Crystal record: Mn4CrSbO8 (C2)

The starting structure is that of Co4CrSbO8 (C2/m), with Co replaced by Mn.

VASP relaxed the atoms and the lattice in PBE+U, with PBE PAW potentials (O, Cr_pv, Mn_pv, Sb), a 520 eV cutoff, Gaussian smearing of 0.05 eV, U = 3.7 eV on Cr d, U = 3.9 eV on Mn d and 5×4×2 k-points along the computed cell's own vectors. r2SCAN was run once at that geometry, with no U, from the same starting spins. Its potential for Cr has the 3p shell in the core. The spins are collinear and spin–orbit coupling is left out, so no moment has an orbital part. An atom's moment is the part within a sphere round it, so the atoms' moments needn't add up to the cell's. In a test, such moments on V to Ni lay typically 0.2 to 0.4 μB from measured ordered moments. In a test, a search of spin orders like the one below ended with antiparallel spins for three in four known antiferromagnets, and with parallel ones for seven in eight ferromagnets.

Computing times, on virtual CPUs of a shared Intel Xeon server
Method | k-points | Work | Runs | Total CPU time
PBE+U (VASP) | 5×4×2 | 1 cell of 28 atoms, relaxed | 7 | 4.9 h
r2SCAN (VASP) | 5×4×2 | 1 cell of 28 atoms, fixed geometry | 1 | 2.7 h
A total includes any relaxation, mostly from another method's geometry, and further runs for band edges, spin states, other properties or references, whose cells and meshes can differ.

The relaxed crystal lies within 0.1 Å of the higher symmetry C2/m. In a test of crystals so near a higher symmetry, about one in twenty had stopped over 1 meV per atom short of its minimum. The PBE+U formation energy is against the pure elements, each relaxed by the same method but with no U on Cr or Mn. It includes the fitted corrections of Wang et al. (2021) that the Materials Project uses: −0.687 eV for each O, −1.999 eV for each Cr and −1.668 eV for each Mn. In a test on known compounds, such values lay typically 0.05 eV per atom from measured enthalpies, and over 0.18 in one case of ten. It doesn't show whether the crystal is stable against other compounds.

The crystal is monoclinic (C2). Its 28-atom cell in JSON:
{"lattice_angstrom": [[-3.4855, 0.0, 5.1625], [5.4226, -3.1072, 0.0667], [5.4226, 9.3216, 0.0666]], "species": ["O", "O", "O", "O", "O", "O", "O", "O", "O", "O", "O", "O", "O", "O", "O", "O", "Cr", "Cr", "Mn", "Mn", "Mn", "Mn", "Mn", "Mn", "Mn", "Mn", "Sb", "Sb"], "fractional": [[0.7016, 0.3324, 0.1104], [0.2259, 0.3316, 0.1106], [0.2439, 0.8888, 0.1098], [0.2446, 0.6103, 0.3899], [0.2984, 0.1682, 0.389], [0.7741, 0.1684, 0.3895], [0.7554, 0.6101, 0.3898], [0.7561, 0.891, 0.1105], [0.7016, 0.8324, 0.6104], [0.2259, 0.8316, 0.6106], [0.2439, 0.3888, 0.6098], [0.2446, 0.1103, 0.8899], [0.2984, 0.6682, 0.889], [0.7741, 0.6684, 0.8895], [0.7554, 0.1101, 0.8898], [0.7561, 0.391, 0.6105], [0.5, 0.0004, 0.9996], [0.5, 0.5004, 0.4996], [0.0908, 0.5379, 0.1794], [0.9092, 0.962, 0.3208], [0.5005, 0.5014, 0.0011], [0.4995, 0.2477, 0.2498], [0.0908, 0.0379, 0.6794], [0.9092, 0.462, 0.8208], [0.5005, 0.0014, 0.5011], [0.4995, 0.7477, 0.7498], [0.0, 0.0001, 0.9999], [0.0, 0.5001, 0.4999]]}

Spin moments in μB, in the same order of atoms:
PBE+U: −0.02 −0.01 −0.03 0.05 0.03 0.02 0.02 −0.04 0.02 0.01 0.03 −0.05 −0.03 −0.02 −0.02 0.04 2.95 −2.95 4.58 4.58 −4.59 −4.58 −4.58 −4.58 4.59 4.58 0.00 0.00
r2SCAN: −0.01 −0.01 −0.02 0.06 0.03 0.03 0.01 −0.03 0.01 0.01 0.02 −0.06 −0.03 −0.03 −0.01 0.03 2.88 −2.88 4.46 4.47 −4.50 −4.48 −4.46 −4.47 4.50 4.48 0.00 0.00

Property | Method and value
Net spin moment of the 28-atom cell | PBE+U gives 0.00 μB, r2SCAN gives 0.00 μB
Formation energy | PBE+U gives −2.080 eV/atom
Volume | PBE+U gives 12.53 Å³ per atom

In PBE+U the state given has antiparallel spins that cancel, and a gap at the computed k-points. Its spins started with sizes of 4 μB on Cr and 5 μB on Mn. The cell was doubled to hold this order. The crystal was first relaxed from a start with parallel spins, and two other patterns of signs were then tried at that geometry. The lower lay 32 meV per atom of Cr or Mn below the first state, so it was relaxed in its turn and is the one given. The first had parallel spins, with a net moment of 46.00 μB for this cell. An order that wasn't tried may lie lower. The relaxation kept the symmetry of the atoms and their starting spins. Any distortions of under 0.02 Å were then averaged out. The crystal started in the space group C2/m and ended in C2. That change may belong to this one state at 0 K, and need not be seen in a sample.